Relaxed structures: In2PN

Hydrostatic pressure was applied to In2PN. The atoms and the lattice relaxed at each pressure.

In2PN (P3m1), at 1 GPa, relaxed in PBE (Quantum ESPRESSO):
{"group": "P3m1", "cell": {"a": 3.855, "c": 6.416}, "sites": [["In", "1a", 0, 0, 0.4681], ["In", "1c", "2/3", "1/3", 0.0368], ["N", "1c", "2/3", "1/3", 0.3767], ["P", "1a", 0, 0, 0.8683]]}

In2PN (P3m1), at 2 GPa, relaxed in PBE (Quantum ESPRESSO):
{"group": "P3m1", "cell": {"a": 3.838, "c": 6.395}, "sites": [["In", "1a", 0, 0, 0.4681], ["In", "1c", "2/3", "1/3", 0.0371], ["N", "1c", "2/3", "1/3", 0.3771], ["P", "1a", 0, 0, 0.8677]]}

In2PN (P3m1), at 3 GPa, relaxed in PBE (Quantum ESPRESSO):
{"group": "P3m1", "cell": {"a": 3.822, "c": 6.377}, "sites": [["In", "1a", 0, 0, 0.4681], ["In", "1c", "2/3", "1/3", 0.0373], ["N", "1c", "2/3", "1/3", 0.3775], ["P", "1a", 0, 0, 0.8672]]}
